Relaxed structures: ScCu2Si2

One point defect at a time was put into ScCu2Si2: Si vacancy; Sc vacancy; Cu vacancy. The perfect cell has 25 atoms. Its lattice was held, and the atoms relaxed.

A neutral Si vacancy in ScCu2Si2 (I4/mmm), 25-atom cell, relaxed in r2SCAN (VASP):
{"group": "I4", "cell": {"a": 8.514, "c": 10.016}, "sites": [["Cu", "4b", 0, 0.5, 0.0516], ["Cu", "8c", 0.093, 0.8041, 0.5462], ["Cu", "8c", 0.0966, 0.8079, 0.0541], ["Sc", "2a", 0, 0, 0.8], ["Sc", "8c", 0.0997, 0.303, 0.3024], ["Si", "2a", 0, 0, 0.3861], ["Si", "8c", 0.0999, 0.2973, 0.9167], ["Si", "8c", 0.1064, 0.2997, 0.6866]]}

A neutral Si vacancy in ScCu2Si2 (I4/mmm), 25-atom cell, relaxed in PBEsol (VASP):
{"group": "I4", "cell": {"a": 8.447, "c": 10.013}, "sites": [["Cu", "4b", 0, 0.5, 0.0516], ["Cu", "8c", 0.093, 0.8049, 0.5443], ["Cu", "8c", 0.0958, 0.8095, 0.0574], ["Sc", "2a", 0, 0, 0.8002], ["Sc", "8c", 0.0998, 0.3045, 0.3022], ["Si", "2a", 0, 0, 0.3804], ["Si", "8c", 0.0996, 0.2961, 0.9168], ["Si", "8c", 0.1057, 0.2985, 0.6866]]}

A neutral Sc vacancy in ScCu2Si2 (I4/mmm), 25-atom cell, relaxed in r2SCAN (VASP):
{"group": "I4/m", "cell": {"a": 8.514, "c": 10.016}, "sites": [["Cu", "4d", 0, 0.5, 0.25], ["Cu", "16i", 0.1015, 0.7975, 0.2544], ["Sc", "8h", 0.1039, 0.2995, 0.5], ["Si", "4e", 0, 0, 0.3864], ["Si", "16i", 0.0955, 0.2949, 0.1131]]}

A neutral Sc vacancy in ScCu2Si2 (I4/mmm), 25-atom cell, relaxed in PBEsol (VASP):
{"group": "I4/m", "cell": {"a": 8.447, "c": 10.013}, "sites": [["Cu", "4d", 0, 0.5, 0.25], ["Cu", "16i", 0.102, 0.7972, 0.2553], ["Sc", "8h", 0.1032, 0.2991, 0.5], ["Si", "4e", 0, 0, 0.3866], ["Si", "16i", 0.0946, 0.2938, 0.113]]}

A neutral Cu vacancy in ScCu2Si2 (I4/mmm), 25-atom cell, relaxed in r2SCAN (VASP):
{"group": "I-4", "cell": {"a": 8.514, "c": 10.016}, "sites": [["Cu", "2d", 0, 0.5, 0.75], ["Cu", "8g", 0.1006, 0.8013, 0.2501], ["Cu", "8g", 0.104, 0.8008, 0.7513], ["Sc", "2a", 0, 0, 0], ["Sc", "8g", 0.1019, 0.2989, 0.5004], ["Si", "4e", 0, 0, 0.3862], ["Si", "8g", 0.0923, 0.3149, 0.119], ["Si", "8g", 0.0982, 0.2992, 0.8891]]}

A neutral Cu vacancy in ScCu2Si2 (I4/mmm), 25-atom cell, relaxed in PBEsol (VASP):
{"group": "I-4", "cell": {"a": 8.447, "c": 10.013}, "sites": [["Cu", "2d", 0, 0.5, 0.75], ["Cu", "8g", 0.1014, 0.8026, 0.2492], ["Cu", "8g", 0.1048, 0.8007, 0.7523], ["Sc", "2a", 0, 0, 0], ["Sc", "8g", 0.1029, 0.2973, 0.5015], ["Si", "4e", 0, 0, 0.3862], ["Si", "8g", 0.09, 0.32, 0.1213], ["Si", "8g", 0.0978, 0.3, 0.8906]]}
